Relaxed structures: TaSiAs

The amount of Zr in TaSiAs was varied, by putting it in place of one Ta atom in cells of 24 and 12 atoms. In each cell the atoms and the lattice relaxed.

Zr substituting for Ta in TaSiAs (P4/nmm), 12.5% Zr, relaxed in r2SCAN (our DFT code):
{"group": "I4mm", "cell": {"a": 7.025, "c": 15.867}, "sites": [["As", "2a", 0, 0, 0.3092], ["As", "2a", 0, 0, 0.8068], ["As", "4b", 0, 0.5, 0.3062], ["As", "8c", 0.246, 0.246, 0.694], ["Si", "8d", 0, 0.2504, 0.4999], ["Si", "8d", 0, 0.2507, 0.9985], ["Ta", "2a", 0, 0, 0.6278], ["Ta", "4b", 0, 0.5, 0.127], ["Ta", "8c", 0.2497, 0.2497, 0.3726], ["Zr", "2a", 0, 0, 0.1299]]}

Zr substituting for Ta in TaSiAs (P4/nmm), 12.5% Zr, relaxed in PBE (VASP):
{"group": "I4mm", "cell": {"a": 7.05, "c": 15.964}, "sites": [["As", "2a", 0, 0, 0.3082], ["As", "2a", 0, 0, 0.8064], ["As", "4b", 0, 0.5, 0.3057], ["As", "8c", 0.2464, 0.2464, 0.6944], ["Si", "8d", 0, 0.2504, 0.4999], ["Si", "8d", 0, 0.2506, 0.9987], ["Ta", "2a", 0, 0, 0.6274], ["Ta", "4b", 0, 0.5, 0.1267], ["Ta", "8c", 0.2497, 0.2497, 0.373], ["Zr", "2a", 0, 0, 0.1294]]}

Zr substituting for Ta in TaSiAs (P4/nmm), 12.5% Zr, relaxed in PBEsol (our DFT code):
{"group": "I4mm", "cell": {"a": 6.975, "c": 15.789}, "sites": [["As", "2a", 0, 0, 0.3077], ["As", "2a", 0, 0, 0.8058], ["As", "4b", 0, 0.5, 0.3052], ["As", "8c", 0.2464, 0.2464, 0.695], ["Si", "8d", 0, 0.2504, 0.4999], ["Si", "8d", 0, 0.2506, 0.9986], ["Ta", "2a", 0, 0, 0.6278], ["Ta", "4b", 0, 0.5, 0.1272], ["Ta", "8c", 0.2497, 0.2497, 0.3724], ["Zr", "2a", 0, 0, 0.1297]]}

Zr substituting for Ta in TaSiAs (P4/nmm), 25% Zr, relaxed in r2SCAN (our DFT code):
12
Lattice="-3.5265 3.5265 0 -3.5265 -3.5265 0 0 -3.5265 7.9814" pbc="T T T"
Ta -1.763 0 2.032
Zr -5.29 0 2.082
As -3.526 -1.763 3.117
As -3.526 1.763 3.117
As -5.29 -3.526 4.878
As -1.763 -3.526 4.928
Ta -3.526 -5.29 5.939
Ta -3.526 -1.763 5.939
Si -3.517 -3.526 7.955
Si -5.29 -1.754 7.955
Si -1.763 -1.773 7.955
Si -3.536 0 7.955

Zr substituting for Ta in TaSiAs (P4/nmm), 25% Zr, relaxed in PBE (VASP):
12
Lattice="-3.5384 3.5384 0 -3.5384 -3.5384 0 0 -3.5384 8.0243" pbc="T T T"
Ta -1.769 0 2.036
Zr -5.308 0 2.085
As -3.538 -1.769 3.139
As -3.538 1.769 3.139
As -5.308 -3.538 4.898
As -1.769 -3.538 4.943
Ta -3.538 -5.308 5.978
Ta -3.538 -1.769 5.978
Si -3.53 -3.538 8
Si -5.308 -1.761 8
Si -1.769 -1.778 8
Si -3.547 0 8

Zr substituting for Ta in TaSiAs (P4/nmm), 25% Zr, relaxed in PBEsol (our DFT code):
12
Lattice="-3.5004 3.5004 0 -3.5004 -3.5004 0 0 -3.5004 7.9383" pbc="T T T"
Ta -1.75 0 2.022
Zr -5.251 0 2.066
As -3.5 -1.75 3.112
As -3.5 1.75 3.112
As -5.251 -3.5 4.84
As -1.75 -3.5 4.884
Ta -3.5 -5.251 5.906
Ta -3.5 -1.75 5.906
Si -3.493 -3.5 7.914
Si -1.75 -1.758 7.914
Si -5.251 -1.742 7.914
Si -3.508 0 7.914
